Crystal record: BaMgS2 (R-3m)

BaMgS2 was built from SrMgS2 (R-3m; itself made from MgSe by substitution) by replacing Sr by Ba.

VASP relaxed the cell in PBE, with PBE PAW potentials (Mg, S, Ba_sv), a 450 eV cutoff, Gaussian smearing of 0.02 eV. That geometry also served for G0W0@PBE (VASP). A copy was also relaxed with the machine-learned potential PET-OMAD-S+D3(BJ).

Computing times, on virtual CPUs of a shared server
Method | k-points | One run
PBE (VASP) | 8×8×8 | not given
r2SCAN+D3(BJ) (GPAW) | 8×8×8 | 13 min on 2 CPUs
HSE06@PBE (GPAW) | 5×5×5 | 7.3 min on 2 CPUs
G0W0@PBE (VASP) | 4×4×4 | not given
PET-OMAD-S+D3(BJ) | n/a | under 1 s on 1 CPU
One run is the wall time to compute the 4-atom cell from scratch, at fixed geometry with those k-points, plus any analysis of its bands, orbitals and charges, which differs between methods.

The G0W0@PBE gap is rough, as its k-mesh is coarse. The formation energy's elemental references include the S8 molecule.

data_BaMgS2
_symmetry_space_group_name_H-M 'R-3m'
_symmetry_Int_Tables_number 166
_cell_length_a 4.129
_cell_length_b 4.129
_cell_length_c 20.333
_cell_angle_alpha 90
_cell_angle_beta 90
_cell_angle_gamma 120
loop_
_atom_site_label
_atom_site_fract_x
_atom_site_fract_y
_atom_site_fract_z
Mg1 0 0 0
S1 0 0 0.266
Ba1 0 0 0.5

Ba has 6 S at 3.12 Å; Mg has 6 S at 2.75 Å.

Property | Method and value
Band gap (eV) | PBE gives 1.96, G0W0@PBE gives 3.18
Formation energy (eV/atom) | PBE gives −1.611, PET-OMAD-S+D3(BJ) gives −1.844
Volume per atom (Å³) | PBE gives 25.01, PET-OMAD-S+D3(BJ) gives 22.99
Mean static permittivity | PBE gives 18.2
Bulk modulus (GPa) | PBE gives 53, PET-OMAD-S+D3(BJ) gives 62
Harmonic-mean electron mass (m_e) | PBE gives 0.452

In PBE the gap is indirect; the valence edge is mainly S p; the conduction edge is mainly Ba d.

At 0 K, PBE finds no imaginary vibration at the zone centre.